Computed properties of Sn3PbCl8 (Cm)

This crystal was modelled from PbCl2 (P21/m) by replacing 75% of the Pb by Sn in an ordered pattern.

Structure relaxed by r2SCAN in our DFT code. Also run on that structure: the hybrid HSE06 (our DFT code). Relaxed separately: PBEsol (our DFT code).

Computing times, on virtual CPUs of a shared AMD EPYC server
Method | k-points | One run
r2SCAN (our DFT code) | 4×4×4 | 1.8 min on 1 CPU
PBEsol (our DFT code) | 4×4×4 | 55 s on 1 CPU
TM (VASP) | 4×4×4 | not given
mBJ (VASP) | 4×4×4 | not given
HSE06 (our DFT code) | 2×2×2 | 64 s on 1 CPU
One run is the wall time to compute the 12-atom cell from scratch, at fixed geometry with those k-points, plus any analysis of its bands, orbitals and charges, which differs between methods.

Spin-orbit coupling is left out of the properties listed below, though the crystal holds Pb.

The crystal is monoclinic (Cm). Its primitive cell in POSCAR format:
Sn3PbCl8
1.0
4.259 1.9535 -5.3355
-4.259 1.9535 -5.3355
0 6.022 5.2357
Cl Sn Pb
8 3 1
Direct
0.2296 0.4951 0.4278
0.7451 0.9796 0.4278
0.2615 0.0115 0.559
0.7632 0.5132 0.5708
0.4879 0.7162 0.9149
0.9662 0.2379 0.9149
0.0289 0.7789 0.0807
0.5231 0.2731 0.0897
0.4088 0.6611 0.2824
0.9111 0.1588 0.2824
0.5945 0.3445 0.7348
0.0799 0.8299 0.7148

At 0 K, r2SCAN finds it unstable, with imaginary vibration at the zone centre (down to 32i cm⁻¹), though PBEsol finds no imaginary vibration at the zone centre. Its r2SCAN energy of mixing from PbCl2 and SnCl2 in the P21/m structure is +4 meV/atom.

Property | Method and value
Band gap (eV) | r2SCAN gives 3.24, HSE06 gives 3.76, PBEsol gives 2.62
Formation energy (eV/atom) | r2SCAN gives −1.191, PBEsol gives −1.090
Volume per atom (Å³) | r2SCAN gives 30.07, PBEsol gives 28.25
Mean static permittivity | PBEsol gives 30.9
Bulk modulus (GPa) | PBEsol gives 19

In r2SCAN the gap is indirect; the valence edge is mainly Cl p and Sn s.